Computed properties of Ta5Se4 (I4/m)

This crystal was modelled from Nb5Se4 (I4/m) by replacing Nb by Ta.

Structure relaxed by r2SCAN in our DFT code. Relaxed separately: the hybrid HSE06 (our DFT code), PBEsol (our DFT code) and the machine-learned potential PET-OMAD-S.

Computing times, on virtual CPUs of a shared AMD EPYC server
Method | k-points | One run
r2SCAN (our DFT code) | 10×10×10 | 2.4 min on 1 CPU
r2SCAN (VASP) | 10×10×10 | not given
PBEsol (our DFT code) | 10×10×10 | 75 s on 1 CPU
r2SCAN+D3(BJ) (our DFT code) | 10×10×10 | 97 s on 1 CPU
TM (VASP) | 10×10×10 | not given
HSE06 (our DFT code) | 10×10×10 | 88 s on 16 CPUs
HSE12s (our DFT code) | 10×10×10 | 2.3 min on 16 CPUs
PET-OMAD-S | n/a | under 1 s on 1 CPU
One run is the wall time to compute the 9-atom cell from scratch, at fixed geometry with those k-points, plus any analysis of its bands, orbitals and charges, which differs between methods.

HSE06 tends to make a metal's bands too wide and its moments too large, so a GGA is often nearer to measurement. The density of states is a broadened average over interpolated bands, and can be 20% or more from the value at the Fermi level itself.

Tetragonal, I4/m (No. 87), with a = 9.926 Å, c = 3.385 Å
Se 8h (0.057, 0.286, 0)
Ta 2a (0, 0, 0), 8h (0.304, 0.372, 0)

Method | Formation energy (eV/atom) | Volume per atom (Å³) | Bulk modulus (GPa) | Density of states at E_F (states/eV per atom)
r2SCAN | −0.548 | 18.53 | n/a | 0.47
HSE06 | −0.604 | 18.34 | n/a | 0.36
PBEsol | −0.548 | 18.11 | n/a | 0.48
PET-OMAD-S | −0.580 | 18.03 | 142 | n/a

It has no band gap in r2SCAN, and the states at the Fermi level are mainly Ta d. It has none in HSE06 or HSE12s either.

At 0 K, PET-OMAD-S finds no imaginary vibration in a supercell of 36 atoms.